Relaxed structures: NiCr2Se4

A uniaxial stress strained NiCr2Se4 along [001]. Positive strain is tensile. The atoms and the rest of the lattice relaxed, so that the only stress is the imposed one.

NiCr2Se4 (Fd-3m), -1.5% uniaxial strain along [001], spin-polarized, relaxed in PBE (VASP) (doubtful):
{"group": "I4_1/amd", "origin": 2, "cell": {"a": 7.326, "c": 10.146}, "sites": [["Cr", "8c", 0, 0, 0], ["Ni", "4b", 0, 0.25, 0.375], ["Se", "16h", 0, 0.0139, 0.7528]]}

NiCr2Se4 (Fd-3m), -0.75% uniaxial strain along [001], spin-polarized, relaxed in PBE (VASP) (doubtful):
{"group": "I4_1/amd", "origin": 2, "cell": {"a": 7.305, "c": 10.223}, "sites": [["Cr", "8c", 0, 0, 0], ["Ni", "4b", 0, 0.25, 0.375], ["Se", "16h", 0, 0.0126, 0.7542]]}

NiCr2Se4 (Fd-3m), +0.75% uniaxial strain along [001], spin-polarized, relaxed in PBE (VASP) (doubtful):
{"group": "I4_1/amd", "origin": 2, "cell": {"a": 7.263, "c": 10.378}, "sites": [["Cr", "8c", 0, 0, 0], ["Ni", "4b", 0, 0.25, 0.375], ["Se", "16h", 0, 0.01, 0.757]]}

NiCr2Se4 (Fd-3m), +1.5% uniaxial strain along [001], spin-polarized, relaxed in PBE (VASP) (doubtful):
{"group": "I4_1/amd", "origin": 2, "cell": {"a": 7.243, "c": 10.455}, "sites": [["Cr", "8c", 0, 0, 0], ["Ni", "4b", 0, 0.25, 0.375], ["Se", "16h", 0, 0.0088, 0.7582]]}

NiCr2Se4 (Fd-3m), +1.5% uniaxial strain along [001], other dimensions held, spin-polarized, relaxed in PBE (VASP) (doubtful):
{"group": "I4_1/amd", "origin": 2, "cell": {"a": 7.283, "c": 10.455}, "sites": [["Cr", "8c", 0, 0, 0], ["Ni", "4b", 0, 0.25, 0.375], ["Se", "16h", 0, 0.0098, 0.7577]]}
